Relaxed structures: GeTe

Biaxial strain was applied to GeTe in the (001) plane. Positive strain is tensile. The atoms and the rest of the lattice relaxed, so that the only stress is the imposed one.

GeTe (started in Fm-3m), relaxed in PBE (CP2K):
{"group": "I4/mmm", "cell": {"a": 4.278, "c": 6.042}, "sites": [["Ge", "2b", 0, 0, 0.5], ["Te", "2a", 0, 0, 0]]}

GeTe (Fm-3m), -3% biaxial strain in the (001) plane, relaxed in PBEsol (our DFT code):
{"group": "P4/nmm", "origin": 2, "cell": {"a": 4.051, "c": 5.905}, "sites": [["Ge", "2c", 0.25, 0.25, 0.2506], ["Te", "2c", 0.25, 0.25, 0.7502]]}

GeTe (Fm-3m), -3% biaxial strain in the (001) plane, relaxed in PBE (CP2K):
{"group": "P4/nmm", "origin": 2, "cell": {"a": 4.15, "c": 6.046}, "sites": [["Ge", "2c", 0.25, 0.25, 0.2506], ["Te", "2c", 0.25, 0.25, 0.7501]]}

GeTe (Fm-3m), -1.5% biaxial strain in the (001) plane, relaxed in PBEsol (our DFT code):
{"group": "P4/nmm", "origin": 2, "cell": {"a": 4.114, "c": 5.898}, "sites": [["Ge", "2c", 0.25, 0.25, 0.2507], ["Te", "2c", 0.25, 0.25, 0.7502]]}

GeTe (Fm-3m), -1.5% biaxial strain in the (001) plane, relaxed in PBE (CP2K):
{"group": "P4/nmm", "origin": 2, "cell": {"a": 4.214, "c": 6.044}, "sites": [["Ge", "2c", 0.25, 0.25, 0.2508], ["Te", "2c", 0.25, 0.25, 0.7501]]}

GeTe (Fm-3m), +1.5% biaxial strain in the (001) plane, relaxed in PBEsol (our DFT code):
{"group": "P4/nmm", "origin": 2, "cell": {"a": 4.239, "c": 5.901}, "sites": [["Ge", "2c", 0.25, 0.25, 0.2508], ["Te", "2c", 0.25, 0.25, 0.7501]]}

GeTe (Fm-3m), +3% biaxial strain in the (001) plane, relaxed in PBEsol (our DFT code):
{"group": "P4/nmm", "origin": 2, "cell": {"a": 4.302, "c": 5.902}, "sites": [["Ge", "2c", 0.25, 0.25, 0.2505], ["Te", "2c", 0.25, 0.25, 0.75]]}

GeTe (Fm-3m), +3% biaxial strain in the (001) plane, other dimensions held, relaxed in PBEsol (our DFT code):
{"group": "P4/nmm", "origin": 2, "cell": {"a": 4.302, "c": 5.9}, "sites": [["Ge", "2c", 0.25, 0.25, 0.2507], ["Te", "2c", 0.25, 0.25, 0.75]]}
